Crystal record: K4Ag2Au2Se3S (Imm2)

This crystal was modelled from K2AgAuTe2 (P-6m2) by replacing Te by S, then replacing 75% of the S by Se in an ordered pattern.

The geometry is from r2SCAN (500 eV cutoff) under symmetry constraints. Values from PBEsol, the machine-learned potential MACE-MPA-0 and the hybrid HSE06 follow a separate relaxation.

Computing times, on virtual CPUs of a shared AMD EPYC server
Method | k-points | One run
r2SCAN | 6×6×6 | 3.6 min on 2 CPUs
PBEsol | 6×6×6 | 2.7 min on 1 CPU
HSE06 | 4×4×4 | 2.5 min on 4 CPUs
MACE-MPA-0 | n/a | under 1 s on 1 CPU
One run is the wall time to compute the 12-atom cell from scratch, at fixed geometry with those k-points, plus any analysis of its bands, orbitals and charges, which differs between methods. Semilocal runs correct the energies, forces and stresses of HSE06 for a coarse k-mesh, and a single run's time leaves them out.

The formation energy's elemental references include the S8 molecule.

The crystal is orthorhombic (Imm2). Its primitive cell in POSCAR format:
K4Ag2Au2Se3S
1.0
-4.4811 0 0
0 7.6919 0
2.2405 -3.846 -9.2866
K Ag Se S Au
4 2 3 1 2
Direct
0.8774 0.8748 0.7548
0.3762 0.3776 0.7524
0.6238 0.6252 0.2476
0.1226 0.12 0.2452
0 0.3444 0
0.5 0.8214 0
0.7502 0.0806 0.5005
0.2498 0.5801 0.4995
0.5 0.1658 0
0 0.6699 0
0.2504 0.9205 0.5009
0.7496 0.4197 0.4991

Property | r2SCAN | PBEsol | MACE-MPA-0 | HSE06
Formation energy (eV/atom) | −0.794 | −0.654 | −0.680 | −0.755
Volume per atom (Å³) | 26.67 | 26.13 | 28.21 | 27.30
Bulk modulus (GPa) | 35 | 36 | 32 | n/a
Shear modulus (GPa) | 17 | 16 | 15 | n/a
Debye temperature from elasticity (K) | 199 | 191 | 186 | n/a

At 0 K, PBEsol finds no imaginary vibration at the zone centre.